Computed properties of WReSe3Te (P3m1)

This crystal was modelled from WMoSe3Te (P3m1; itself made from WSe2 by substitution) by replacing Mo by Re.

Method
We optimised the atoms and lattice with plane-wave PBE+D3(BJ) in VASP, keeping the symmetry. We then ran rSCAN (GPAW) and LDA (Quantum ESPRESSO) on the result.

Computing times, on virtual CPUs of a shared server
Method | k-points | One run
PBE+D3(BJ) (VASP) | 13×13×3 | not given
LDA (Quantum ESPRESSO) | 13×13×3 | 4.3 min on 6 CPUs
rSCAN (GPAW) | 13×13×3 | not given
One run is the wall time to compute the 6-atom cell from scratch, at fixed geometry with those k-points, plus any analysis of its bands, orbitals and charges, which differs between methods.

A machine-learned potential finds that this structure, once disturbed, distorts and gains at least 37 meV per atom. The density of states is a broadened average over interpolated bands, and can be 20% or more from the value at the Fermi level itself. Bulk WReSe3Te was computed with parallel spins. At its relaxed geometry under PBE+D3(BJ), the lower of two antiparallel starts ends within 15 meV per magnetic atom, so the true order is left open.

Structure
The crystal is trigonal (P3m1). Its primitive cell in JSON:
{"lattice_angstrom": [[3.3808, 0.0, 0.0], [-1.6904, 2.9278, 0.0], [0.0, 0.0, 12.7346]], "species": ["Se", "Se", "Se", "Re", "Te", "W"], "fractional": [[0.3333, 0.6667, 0.889], [0.6667, 0.3333, 0.3708], [0.6667, 0.3333, 0.1215], [0.3333, 0.6667, 0.2461], [0.3333, 0.6667, 0.6121], [0.6667, 0.3333, 0.7606]]}

Properties
Formation energy (eV/atom): PBE+D3(BJ) gives −0.181
Spin moment per atom (μB): PBE+D3(BJ) gives 0.08, rSCAN gives 0.15, LDA gives 0.00
Volume per atom (Å³): PBE+D3(BJ) gives 21.01
Density of states at E_F (states/eV per atom): PBE+D3(BJ) gives 0.51, rSCAN gives 0.34, LDA gives 0.59

It has no band gap in PBE+D3(BJ), and the states at the Fermi level are mainly Re d.